Relaxed structures: BePbSTe

A uniaxial stress strained BePbSTe along [11-20]. Positive strain is tensile. Indices refer to the conventional cell of the ordered crystal (R3m). The atoms and the rest of the lattice relaxed, so that the only stress is the imposed one.

BePbSTe (R3m), unstable to distortion according to a learned potential, relaxed in rev-vdW-DF2 (VASP):
{"group": "R3m", "cell": {"a": 3.413, "c": 27.491}, "sites": [["Be", "3a", 0, 0, 0.9938], ["Pb", "3a", 0, 0, 0.5341], ["S", "3a", 0, 0, 0.6367], ["Te", "3a", 0, 0, 0.0854]]}

BePbSTe (R3m), -2.4% uniaxial strain along [11-20], relaxed in rev-vdW-DF2 (VASP):
{"group": "Cm", "cell": {"a": 6.025, "b": 3.331, "c": 9.447, "beta": 103.59}, "sites": [["Be", "2a", 0.4943, 0.5, 0.9815], ["Pb", "2a", 0.0252, 0.5, 0.6031], ["S", "2a", 0.1385, 0.5, 0.9098], ["Te", "2a", 0.092, 0, 0.2556]]}

BePbSTe (R3m), -1.2% uniaxial strain along [11-20], relaxed in rev-vdW-DF2 (VASP):
{"group": "Cm", "cell": {"a": 5.991, "b": 3.372, "c": 9.409, "beta": 103.03}, "sites": [["Be", "2a", 0.4941, 0.5, 0.9814], ["Pb", "2a", 0.0286, 0.5, 0.6025], ["S", "2a", 0.1379, 0.5, 0.9101], ["Te", "2a", 0.0894, 0, 0.2561]]}

BePbSTe (R3m), +1.2% uniaxial strain along [11-20], relaxed in rev-vdW-DF2 (VASP):
{"group": "Cm", "cell": {"a": 5.845, "b": 3.454, "c": 9.349, "beta": 101.44}, "sites": [["Be", "2a", 0.4937, 0.5, 0.9814], ["Pb", "2a", 0.0384, 0.5, 0.6023], ["S", "2a", 0.1354, 0.5, 0.9101], ["Te", "2a", 0.0825, 0, 0.2562]]}

BePbSTe (R3m), +2.4% uniaxial strain along [11-20], relaxed in rev-vdW-DF2 (VASP):
{"group": "Cm", "cell": {"a": 5.786, "b": 3.495, "c": 9.323, "beta": 100.37}, "sites": [["Be", "2a", 0.493, 0.5, 0.9812], ["Pb", "2a", 0.0456, 0.5, 0.6028], ["S", "2a", 0.1344, 0.5, 0.9101], ["Te", "2a", 0.077, 0, 0.2558]]}

BePbSTe (R3m), +2.4% uniaxial strain along [11-20], other dimensions held, relaxed in rev-vdW-DF2 (VASP):
{"group": "Cm", "cell": {"a": 5.912, "b": 3.495, "c": 9.373, "beta": 102.14}, "sites": [["Be", "2a", 0.0059, 0, 0.0192], ["Pb", "2a", 0.4659, 0, 0.3977], ["S", "2a", 0.3647, 0, 0.0892], ["Te", "2a", 0.4135, 0.5, 0.7439]]}
